Relaxed structures: YIn3N4

Biaxial strain was applied to YIn3N4 in the (100) plane. Positive strain is tensile. Indices refer to the conventional cell of the ordered crystal (Cmmm). On the cubic axes of the simpler crystal in which In and Y aren't told apart, (100) is of the type {110}. The atoms and the rest of the lattice relaxed, so that the only stress is the imposed one.

YIn3N4 (Cmmm), -1.5% biaxial strain in the (100) plane, relaxed in PBE (VASP):
{"group": "Cmmm", "cell": {"a": 6.776, "b": 9.319, "c": 3.35}, "sites": [["In", "2a", 0, 0, 0], ["In", "4f", 0.25, 0.25, 0.5], ["N", "4h", 0.2492, 0, 0.5], ["N", "4i", 0, 0.2446, 0], ["Y", "2b", 0, 0.5, 0]]}

YIn3N4 (Cmmm), -0.75% biaxial strain in the (100) plane, relaxed in PBE (VASP):
{"group": "Cmmm", "cell": {"a": 6.74, "b": 9.39, "c": 3.376}, "sites": [["In", "2a", 0, 0, 0], ["In", "4f", 0.25, 0.25, 0.5], ["N", "4h", 0.2491, 0, 0.5], ["N", "4i", 0, 0.2449, 0], ["Y", "2b", 0, 0.5, 0]]}

YIn3N4 (Cmmm), +0.75% biaxial strain in the (100) plane, relaxed in PBE (VASP):
{"group": "Cmmm", "cell": {"a": 6.673, "b": 9.532, "c": 3.427}, "sites": [["In", "2a", 0, 0, 0], ["In", "4f", 0.25, 0.25, 0.5], ["N", "4h", 0.249, 0, 0.5], ["N", "4i", 0, 0.2453, 0], ["Y", "2b", 0, 0.5, 0]]}

YIn3N4 (Cmmm), +1.5% biaxial strain in the (100) plane, relaxed in PBE (VASP):
{"group": "Cmmm", "cell": {"a": 6.643, "b": 9.603, "c": 3.452}, "sites": [["In", "2a", 0, 0, 0], ["In", "4f", 0.25, 0.25, 0.5], ["N", "4h", 0.249, 0, 0.5], ["N", "4i", 0, 0.2455, 0], ["Y", "2b", 0, 0.5, 0]]}

YIn3N4 (Cmmm), +1.5% biaxial strain in the (100) plane, other dimensions held, relaxed in PBE (VASP):
{"group": "Cmmm", "cell": {"a": 6.705, "b": 9.603, "c": 3.452}, "sites": [["In", "2a", 0, 0, 0], ["In", "4f", 0.25, 0.25, 0.5], ["N", "4h", 0.2494, 0, 0.5], ["N", "4i", 0, 0.2453, 0], ["Y", "2b", 0, 0.5, 0]]}
